Relaxed structures: Pb2ZrTiO6

One point defect at a time was put into Pb2ZrTiO6: O vacancy (next to 2 Ti); Pb vacancy. The perfect cell has 30 atoms. Its lattice was held, and the atoms relaxed.

Pb2ZrTiO6 (Pm), relaxed in PBEsol (VASP):
{"group": "Pm", "cell": {"a": 4.012, "b": 7.941, "c": 4.264, "beta": 90.0}, "sites": [["O", "1a", 0.5, 0, 0.9352], ["O", "1a", 0, 0, 0.4371], ["O", "1b", 0.4999, 0.5, 0.9701], ["O", "1b", 0.9999, 0.5, 0.4207], ["O", "2c", 0.4999, 0.2383, 0.4283], ["Pb", "2c", 0.0001, 0.2407, 0.0684], ["Ti", "1a", 0.5001, 0, 0.5213], ["Zr", "1b", 0.5, 0.5, 0.5084]]}

A neutral O vacancy (next to 2 Ti) in Pb2ZrTiO6 (Pm), 30-atom cell, relaxed in PBEsol (VASP):
29
Lattice="-4.2635 -4.0118 -0.0643 0.1197 0 -7.9398 4.2635 -8.0236 0.0643" pbc="T T T"
O -1.731 -5.985 -7.943
O 2.563 -6.039 -7.901
O -1.734 -2.045 -7.94
Pb -0.264 -4.029 -7.74
O -1.875 -8.08 -6.069
Ti -2.131 -6.21 -6.073
O 0.408 -10.062 -6.035
Ti 2.165 -9.822 -6.009
O 2.529 -7.979 -6.003
O 0.349 -6.142 -6.036
Ti 2.112 -6.035 -6.009
O 0.391 -1.857 -6.035
Pb -0.315 -4.029 -4.351
O -1.787 -5.985 -4.193
O -1.791 -2.045 -4.195
O 2.506 -6.039 -4.105
Pb -0.204 -8.062 -4.003
Pb 4.146 -7.934 -4.021
O 0.205 -9.953 -2.067
O -1.819 -8.035 -2.098
O 0.125 -6.217 -2.068
Zr -2.152 -6.004 -2.103
O -1.773 -4.017 -2.097
Zr -2.036 -2.009 -2.101
O 0.155 -1.884 -2.068
O 2.527 -8.002 -2.032
Zr 2.07 -6.023 -2.039
Pb -0.262 -8.062 -0.145
Pb 4.085 -7.934 0.005

A neutral Pb vacancy in Pb2ZrTiO6 (Pm), 30-atom cell, relaxed in PBEsol (VASP):
29
Lattice="-4.2635 -4.0118 -0.0643 0.1197 0 -7.9398 4.2635 -8.0236 0.0643" pbc="T T T"
O 2.301 -6.521 -7.904
O -1.485 -6.05 -7.93
O -1.73 -1.758 -7.931
O 0.208 -10.552 -6.35
O 0.611 -1.379 -6.439
O -1.728 -8.308 -6.207
O -1.458 -3.774 -6.189
Ti -1.802 -5.54 -6.125
Ti 1.929 -10.082 -5.963
Ti 2.092 -6.06 -5.979
O 0.28 -6.105 -5.927
O 2.184 -8.203 -5.749
Pb -0.282 -7.857 -4.272
Pb 3.994 -8.088 -4.154
O -1.936 -6.021 -4.244
O 1.868 -10.281 -4.09
O 2.661 -6.081 -4.095
O 2.304 -8.145 -2.241
O 0.178 -6.218 -2.17
Zr -1.896 -5.857 -2.164
Zr 2.035 -10.138 -2.06
Zr 2.126 -6.048 -2.087
O -1.912 -8.031 -1.937
O -1.435 -3.926 -1.851
O 0.108 -10.504 -1.626
O 0.346 -1.56 -1.584
Pb 3.808 -8.085 -0.022
Pb -0.201 -7.879 -0.04
Pb 0.158 -3.516 -0.015
